Mg2Hg3ZnTe6 (Cm)

This crystal was built from Cd2Hg3ZnTe6 (Cm; itself made from CdTe by substitution) by replacing Cd by Mg.

LDA: plane-wave DFT (VASP), gave the structure
HSEsol: hybrid DFT (VASP), at the LDA geometry
SevenNet-l3i5: machine-learned potential, relaxed for itself

Computing times, on virtual CPUs of a shared server
Method | k-points | One run
LDA (VASP) | 4×4×4 | 2.9 min on 2 CPUs
r2SCAN (VASP) | 4×4×4 | 9.4 min on 4 CPUs
HSEsol (VASP) | 2×2×2 | 4 min on 4 CPUs
SevenNet-l3i5 | n/a | under 1 s on 1 CPU
One run is the wall time to compute the 12-atom cell from scratch, at fixed geometry with those k-points, plus any analysis of its bands, orbitals and charges, which differs between methods.

Spin-orbit coupling is left out of the properties listed below, though the crystal holds Hg and Te.

data_Mg2Hg3ZnTe6
_symmetry_space_group_name_H-M 'Cm'
_symmetry_Int_Tables_number 8
_cell_length_a 7.752
_cell_length_b 13.443
_cell_length_c 7.375
_cell_angle_alpha 90
_cell_angle_beta 90.09
_cell_angle_gamma 90
loop_
_atom_site_label
_atom_site_fract_x
_atom_site_fract_y
_atom_site_fract_z
Zn1 0.9999 0 0.0004
Mg1 0.1649 0.1638 0.4992
Te1 0.4999 0.168 0.3799
Te2 0.1565 0.1577 0.8753
Te3 0.0043 0 0.3536
Te4 0.6822 0 0.8824
Hg1 0.4982 0.1674 0.0003
Hg2 0.6747 0 0.5042

Property | Method and value
Band gap (eV) | LDA gives 0.36, HSEsol gives 1.17
Formation energy (eV/atom) | LDA gives −0.400, SevenNet-l3i5 gives −0.446
Volume per atom (Å³) | LDA gives 32.02, SevenNet-l3i5 gives 34.99
Bulk modulus (GPa) | SevenNet-l3i5 gives 35
Harmonic-mean electron mass (m_e) | LDA gives 0.040
Harmonic-mean hole mass (m_e) | LDA gives 0.11

In LDA the gap is direct; the valence edge is mainly Te p; the conduction edge is mainly Hg s and Te s. Local-orbital PBE in the program CP2K has no result, as it failed a test of convergence.

At 0 K, SevenNet-l3i5 finds no imaginary vibration at the zone centre.